Pt4CuZn3 (I4/mmm)

The starting structure is a calculated one from the Alexandria database (agm005981949).

Method
r2SCAN: meta-GGA DFT (VASP), gave the structure
PBEsol: plane-wave DFT (VASP), relaxed for itself
PET-OMat-S: machine-learned potential, relaxed for itself

Computing times, on virtual CPUs of a shared Intel Xeon server
Method | k-points | One run
r2SCAN (VASP) | 9×9×9 | not given
r2SCAN (GPAW) | 9×9×9 | 13 min on 8 CPUs
PBEsol (VASP) | 9×9×9 | not given
PET-OMat-S | n/a | under 1 s on 1 CPU
One run is the wall time to compute the 8-atom cell from scratch, at fixed geometry with those k-points, plus any analysis of its bands, orbitals and charges, which differs between methods.

The density of states is a broadened average over interpolated bands, and can be 20% or more from the value at the Fermi level itself.

Structure
The crystal is tetragonal (I4/mmm). Its primitive cell in extended XYZ format, in Å:
8
Lattice="-2.8397 0 -2.8397 2.8397 0 -2.8397 -2.8397 -6.9515 0" pbc="T T T"
Cu 0 0 0
Zn 0 0 -2.84
Zn 0 -3.485 -2.84
Zn -2.84 -3.466 -2.84
Pt -1.42 -5.216 -4.26
Pt -1.42 -1.736 -1.42
Pt -1.42 -5.216 -1.42
Pt -1.42 -1.736 -4.26

Stability
At 0 K, PBEsol finds no imaginary vibration at the zone centre.

Properties
Property | r2SCAN | PBEsol | PET-OMat-S
Formation energy (eV/atom) | −0.526 | −0.468 | −0.480
Volume per atom (Å³) | 14.01 | 13.79 | 14.39
Bulk modulus (GPa) | n/a | 209 | 176
Density of states at E_F (states/eV per atom) | 0.26 | 0.27 | n/a
Shear modulus (GPa) | n/a | 70 | 61
Debye temperature from elasticity (K) | n/a | 295 | 278
Highest phonon at Γ (cm⁻¹) | n/a | 222 | 211

It has no band gap in r2SCAN.